Magnetic moments of Ba3Ir2NiO9 (P63/mmc)

The starting structure is that of Ba3MgIr2O9 (P63/mmc), with Mg replaced by Ni.

VASP relaxed the atoms and the lattice in PBE+U, with PBE PAW potentials (O, Ni_pv, Ba_sv_GW, Ir), a 520 eV cutoff, Gaussian smearing of 0.05 eV, U = 6.2 eV on Ni d and 5×5×2 k-points along the computed cell's own vectors. r2SCAN was run once at that geometry, with no U, from the same starting spins. The spins are collinear and spin–orbit coupling is left out, so no moment has an orbital part. An atom's moment is the part within a sphere round it, so the atoms' moments needn't add up to the cell's. In a test, such moments on V to Ni lay typically 0.2 to 0.4 μB from measured ordered moments. In a test, a search of spin orders like the one below ended with antiparallel spins for three in four known antiferromagnets, and with parallel ones for seven in eight ferromagnets.

Computing times, on virtual CPUs of a shared Intel Xeon server
Method | k-points | Work | Runs | Total CPU time
PBE+U (VASP) | 5×5×2 | 1 cell of 30 atoms, relaxed | 8 | 14 h
r2SCAN (VASP) | 5×5×2 | 1 cell of 30 atoms, fixed geometry | 1 | 2.9 h
A total includes any relaxation, mostly from another method's geometry, and further runs for band edges, spin states, other properties or references, whose cells and meshes can differ.

In a metal, r2SCAN tends to overstate moments. The PBE+U formation energy is against the pure elements, each relaxed by the same method but with no U on Ni. It includes the fitted corrections of Wang et al. (2021) that the Materials Project uses: −0.687 eV for each O and −2.541 eV for each Ni. In a test on known compounds, such values lay typically 0.05 eV per atom from measured enthalpies, and over 0.18 in one case of ten. It doesn't show whether the crystal is stable against other compounds.

The crystal is hexagonal (P63/mmc). Its 30-atom cell in fractional coordinates:
a, b, c = 5.797, 5.797, 14.33 Å; α, β, γ = 90°, 90°, 120°
O 0.8283 0.6566 0.5828
O 0.6566 0.8283 0.0828
O 0.4902 0.9803 0.25
O 0.1717 0.8283 0.4172
O 0.5098 0.0197 0.75
O 0.1717 0.8283 0.0828
O 0.5098 0.4902 0.75
O 0.1717 0.3434 0.0828
O 0.0197 0.5098 0.25
O 0.8283 0.1717 0.5828
O 0.8283 0.6566 0.9172
O 0.4902 0.5098 0.25
O 0.1717 0.3434 0.4172
O 0.8283 0.1717 0.9172
O 0.3434 0.1717 0.9172
O 0.3434 0.1717 0.5828
O 0.9803 0.4902 0.75
O 0.6566 0.8283 0.4172
Ni 0 0 0
Ni 0 0 0.5
Ba 0.6667 0.3333 0.4169
Ba 0.3333 0.6667 0.9169
Ba 0.6667 0.3333 0.0831
Ba 0 0 0.75
Ba 0.3333 0.6667 0.5831
Ba 0 0 0.25
Ir 0.6667 0.3333 0.8402
Ir 0.3333 0.6667 0.1598
Ir 0.6667 0.3333 0.6598
Ir 0.3333 0.6667 0.3402

Spin moments in μB, in the same order of atoms:
PBE+U: −0.06 0.06 0.00 −0.06 0.00 0.06 0.00 0.06 0.00 −0.06 0.06 0.00 −0.06 0.06 0.06 −0.06 0.00 −0.06 1.81 −1.81 0.00 0.00 0.00 0.00 0.00 0.00 0.25 0.25 −0.25 −0.25
r2SCAN: −0.17 0.17 0.00 −0.17 0.00 0.17 0.00 0.17 0.00 −0.17 0.17 0.00 −0.17 0.17 0.17 −0.17 0.00 −0.17 1.73 −1.73 0.00 0.00 0.00 0.00 0.00 0.00 0.78 0.78 −0.78 −0.78

Net spin moment of the 30-atom cell: PBE+U gives 0.00 μB, r2SCAN gives 0.00 μB
Formation energy: PBE+U gives −2.081 eV/atom
Volume: PBE+U gives 13.90 Å³ per atom

In PBE+U the state given has antiparallel spins that cancel, and no gap or one of under 0.1 eV. Its spins started with sizes of 3 μB on Ni. The crystal was first relaxed from a start with parallel spins, and one other pattern of signs was then tried at that geometry. That lay 3 meV per atom of Ni below the first state, so it was relaxed in its turn and is the one given. The first had parallel spins, with a net moment of 4.43 μB for this cell. So small a difference leaves the true order open. The relaxation kept the symmetry of the atoms and their starting spins. Any distortions of under 0.02 Å were then averaged out. r2SCAN reached another spin state than PBE+U did.